Relaxed structures: CsTaOBrCl3

In CsTaOBrCl3, every Cl atom was replaced by F or I. Each began in the structure of CsTaOBrCl3, and the atoms and the lattice relaxed within its symmetry.

CsTaOBrCl3 (P1), relaxed in rVV10 (our DFT code):
7
Lattice="6.2518 -1.9826 0.0241 6.2537 1.9906 0.0247 -2.7143 0.0001 7.6188" pbc="T T T"
Cl 3.816 0.013 1.685
Br 7.18 0.021 2.717
Ta 4.9 -0.155 3.854
O 4.895 1.972 3.862
Cl 2.743 0.022 4.915
Cl 5.962 0.012 6.041
Cs 9.671 0.008 7.596

CsTaOBrCl3 (P1), relaxed in vdW-DF3-opt1 (Quantum ESPRESSO):
7
Lattice="6.2215 -1.9569 0.0483 6.2235 1.9655 0.0489 -2.6713 -0.0003 7.5263" pbc="T T T"
Cl 3.819 0.013 1.687
Br 7.147 0.02 2.716
Ta 4.888 -0.147 3.831
O 4.883 1.943 3.839
Cl 2.753 0.021 4.874
Cl 5.94 0.012 5.991
Cs 9.666 0.008 7.556

CsTaOBrCl3 (P1), relaxed in r2SCAN+D3(BJ) (our DFT code):
7
Lattice="6.3423 -1.9688 0.0582 6.3439 1.9758 0.0587 -2.7121 -0.0001 7.6468" pbc="T T T"
Cl 3.92 0.015 1.76
Br 7.245 0.024 2.785
Ta 4.986 -0.173 3.901
O 4.984 1.962 3.907
Cl 2.859 0.025 4.948
Cl 6.038 0.014 6.056
Cs 9.866 0.009 7.698

CsTaOBrCl3 (P1), relaxed in HSE06+D3(BJ) (our DFT code):
7
Lattice="6.2177 -1.9617 0.003 6.2198 1.9704 0.0038 -2.725 0.0001 7.577" pbc="T T T"
Cl 3.791 0.016 1.679
Br 7.096 0.027 2.687
Ta 4.857 -0.178 3.811
O 4.854 1.955 3.817
Cl 2.744 0.028 4.864
Cl 5.909 0.015 5.956
Cs 9.6 0.013 7.521

CsTaOBrF3 (P1), relaxed in vdW-DF3-opt1 (Quantum ESPRESSO):
7
Lattice="6.012 -1.9428 -0.1838 6.0192 1.9807 -0.1763 -2.8139 0.0131 6.5154" pbc="T T T"
F 3.822 0.035 1.442
Br 6.955 0.034 2.004
Ta 4.69 -0.11 3.164
O -1.345 -0.015 3.33
F 2.985 0.04 4.065
F 5.506 0.029 4.902
Cs 8.242 0.047 5.893

CsTaOBrF3 (P1), relaxed in r2SCAN+D3(BJ) (our DFT code):
7
Lattice="6.377 -1.9291 -0.3031 6.3976 2.0059 -0.2885 -3.1109 0.0165 6.4974" pbc="T T T"
F 4.085 0.068 1.322
Br 7.212 0.049 1.916
Ta 4.918 -0.11 3.052
O -1.492 -0.011 3.33
F 3.223 0.067 3.948
F 5.756 0.048 4.769
Cs 8.564 0.099 5.583

CsTaOBrF3 (P1), relaxed in HSE06+D3(BJ) (our DFT code):
7
Lattice="6.0755 -1.935 -0.1612 6.0869 1.9849 -0.1504 -2.8151 0.0154 6.6022" pbc="T T T"
F 3.877 0.047 1.533
Br 7 0.042 2.034
Ta 4.759 -0.121 3.235
O -1.34 -0.009 3.381
F 3.088 0.052 4.173
F 5.62 0.036 4.94
Cs 8.305 0.066 6.023

CsTaOI3Br (P1), relaxed in vdW-DF3-opt1 (Quantum ESPRESSO):
7
Lattice="6.9817 -1.9633 0.0095 6.9798 1.9583 0.0092 -3.0411 0 8.2401" pbc="T T T"
Cs 0.106 -0.002 0.111
I 4.167 -0.005 1.626
Br 7.757 0.005 2.964
Ta 5.476 -0.111 4.099
O 5.481 1.937 4.091
I 3.012 0.001 5.32
I 6.761 -0.004 6.567

CsTaOI3Br (P1), relaxed in r2SCAN+D3(BJ) (our DFT code):
7
Lattice="7.0988 -2.0002 0.0005 7.0969 1.9951 -0.0003 -3.1032 -0.001 8.338" pbc="T T T"
Cs 0.117 0.01 0.11
I 4.267 0.008 1.668
Br 7.823 0.023 3.003
Ta 5.559 -0.2 4.14
O 5.562 1.986 4.133
I 3.105 0.017 5.361
I 6.844 0.009 6.599

CsTaOI3Br (P1), relaxed in HSE06+D3(BJ) (our DFT code):
7
Lattice="6.8882 -1.9819 -0.0208 6.8861 1.9758 -0.0213 -3.0361 -0.0003 8.2098" pbc="T T T"
Cs 0.098 0.01 0.1
I 4.086 0.009 1.608
Br 7.636 0.023 2.918
O 5.393 1.96 4.047
Ta 5.389 -0.194 4.055
I 2.954 0.017 5.273
I 6.657 0.01 6.502
